Computed properties of Pd2Mg3 (P-3m1)

Pd2Mg3 was modelled from Pd2In3 (P-3m1) by replacing In by Mg.

We optimised the atoms and lattice with plane-wave PBEsol in VASP, keeping the symmetry. For comparison we relaxed it with the machine-learned potential PET-MAD-S 1.6.

Computing times, on virtual CPUs of a shared server
Method | k-points | One run
PBEsol (VASP) | 10×10×7 | 64 s on 1 CPU
LAK (VASP) | 10×10×7 | 4.7 min on 1 CPU
PET-MAD-S 1.6 | n/a | under 1 s on 1 CPU
One run is the wall time to compute the 5-atom cell from scratch, at fixed geometry with those k-points, plus any analysis of its bands, orbitals and charges, which differs between methods.

The plasma energy is the unscreened one, from the bands' slopes on the Fermi surface, which was sampled on a fine grid of its own, and not on the k-mesh. It is not the plasmon's energy, which is shifted by transitions between bands. Among metals that have been measured, Drude fits to optical data mostly come within 10% of such values for simple and noble metals. They are up to about 40% lower for transition metals and their compounds, and lower still for strongly correlated ones. The mean over directions is a root mean square. The product ρλ of resistivity and mean free path follows from the Fermi surface alone, which was sampled on a fine grid of its own, and not on the k-mesh. It assumes one mean free path λ for all electrons, and gives neither ρ nor λ by itself. The smaller it is, the less resistivity a thin film's or wire's surfaces add. As a guide to real films it is rough: among metals that have been measured, fits to resistivity against thickness match it for some, and are larger for most, at times tenfold. The mean over directions is a harmonic one.

data_Pd2Mg3
_symmetry_space_group_name_H-M 'P-3m1'
_symmetry_Int_Tables_number 164
_cell_length_a 4.451
_cell_length_b 4.451
_cell_length_c 5.382
_cell_angle_alpha 90
_cell_angle_beta 90
_cell_angle_gamma 120
loop_
_atom_site_label
_atom_site_fract_x
_atom_site_fract_y
_atom_site_fract_z
Pd1 0.3333 0.6667 0.1462
Mg1 0 0 0
Mg2 0.6667 0.3333 0.3495

At 0 K, PBEsol finds no imaginary vibration at the zone centre.

Formation energy (eV/atom): PBEsol gives −0.515, PET-MAD-S 1.6 gives −0.542
Volume per atom (Å³): PBEsol gives 18.47, PET-MAD-S 1.6 gives 18.64
Drude plasma energy (mean over directions), in eV: PBEsol gives 6.55
Resistivity times mean free path, ρλ (mean over directions), in 10⁻¹⁶ Ω m²: PBEsol gives 10.4

It has no band gap in PBEsol.